Crystal record: Nb3Si (Pmmn)

Nb3Si was modelled from Ti3Si (Pmmn) by replacing Ti by Nb.

How was it computed?
The geometry is from r2SCAN (VASP, 450 eV cutoff) under symmetry constraints. Values from PBEsol (GPAW) and the machine-learned potential PET-MAD-S 1.6 follow a separate relaxation.

Computing times, on virtual CPUs of a shared Intel Xeon server
Method | k-points | One run
r2SCAN (VASP) | 9×7×8 | not given
PBEsol (GPAW) | 9×7×8 | 3.5 min on 4 CPUs
MS-PBEl (VASP) | 9×7×8 | not given
TPSS (VASP) | 9×7×8 | not given
PET-MAD-S 1.6 | n/a | under 1 s on 1 CPU
One run is the wall time to compute the 8-atom cell from scratch, at fixed geometry with those k-points, plus any analysis of its bands, orbitals and charges, which differs between methods.

A machine-learned potential finds that this structure, once disturbed, distorts and gains at least 68 meV per atom. Optical values are for the mean permittivity over polarisations, from direct transitions, broadened by 0.1 eV or more, and lack excitons, local fields and phonons. They have a k-mesh of their own (14×10×12), which can leave them a few per cent off. Free electrons have Gaussian fillings of 0.2 eV here, and an assumed damping of 0.1 eV. In tests on known metals, the reflectance of orange or red light was typically 5 points off, but up to 30 in coloured ones such as copper and gold. In tests on known crystals, the index and extinction at 193 nm were typically 0.1 off, and at times 0.6. The density of states is a broadened average over interpolated bands, and can be 20% or more from the value at the Fermi level itself.

Where are the atoms?
The crystal is orthorhombic (Pmmn). Its primitive cell in POSCAR format:
Nb3Si
1.0
4.5973 0 0
0 5.3978 0
0 0 5.3929
Si Nb
2 6
Direct
0.5 0 0.1739
0 0.5 0.8261
0.5 0.5 0.1063
0 0 0.8937
0.5 0.2411 0.6449
0 0.2589 0.3551
0.5 0.7589 0.6449
0 0.7411 0.3551

What does the calculation predict?
Formation energy (eV/atom): r2SCAN gives −0.238, PBEsol gives −0.251, PET-MAD-S 1.6 gives −0.216
Volume per atom (Å³): r2SCAN gives 16.73, PBEsol gives 16.36, PET-MAD-S 1.6 gives 16.98
Reflectance at 589 nm (%): r2SCAN gives 60.2, PBEsol gives 58.9
Refractive index at 589 nm: r2SCAN gives 3.70, PBEsol gives 3.45
Extinction coefficient at 193 nm: r2SCAN gives 2.61, PBEsol gives 2.53
Density of states within 0.4 eV of E_F (states/eV per atom): r2SCAN gives 0.70, PBEsol gives 0.76

It has no band gap in r2SCAN, and the states at the Fermi level are mainly Nb d.

What has been measured?
A sample of this composition has been made, with a cell that fits Pm-3n (quoted by Stewart, 2015).

What is known of its stability?
At 0 K, PET-MAD-S 1.6 finds it unstable, with imaginary vibration at the zone centre (down to 78i cm⁻¹).